Tetragonal Mn2V2GeSi from first principles

Mn2V2GeSi was built from Hf2V2GeSi (P4mm; itself made from HfVSi by substitution) by replacing Hf by Mn.

We optimised the atoms and lattice with plane-wave PBEsol, keeping the symmetry. For comparison we relaxed it with the machine-learned potential SevenNet-l3i5.

Computing times, on virtual CPUs of a shared Intel Xeon (Granite Rapids) server
Method | k-points | One run
PBEsol | 10×10×5 | 2.1 min on 2 CPUs
SevenNet-l3i5 | n/a | 1.8 s on 1 CPU
One run is the wall time to compute the 6-atom cell from scratch, at fixed geometry with those k-points, plus any analysis of its bands, orbitals and charges, which differs between methods.

The density of states is a broadened average over interpolated bands, and can be 20% or more from the value at the Fermi level itself. The formation energy's elemental references include antiferromagnetic fcc Mn. Bulk Mn2V2GeSi was computed with parallel spins. At its relaxed geometry under PBEsol, the lower of two antiparallel starts ends about 60 meV per magnetic atom lower, so the moment, gap and stability given are not the ground state's.

Property | PBEsol | SevenNet-l3i5
Formation energy (eV/atom) | −0.273 | −0.305
Spin moment per atom (μB) | 0.49 | n/a
Volume per atom (Å³) | 12.66 | 12.97
Density of states at E_F (states/eV per atom) | 0.69 | n/a

It has no band gap in PBEsol, and the states at the Fermi level are mainly Mn d and V d.

At 0 K, SevenNet-l3i5 finds it unstable against strain.

The crystal is tetragonal (P4mm). Its primitive cell in JSON:
{"lattice_angstrom": [[3.4271, 0.0, 0.0], [0.0, 3.4271, 0.0], [0.0, 0.0, 6.4681]], "species": ["Si", "V", "V", "Ge", "Mn", "Mn"], "fractional": [[0.0, 0.0, 0.7095], [0.0, 0.5, 0.9957], [0.5, 0.0, 0.9957], [0.5, 0.5, 0.2914], [0.0, 0.0, 0.3501], [0.5, 0.5, 0.6575]]}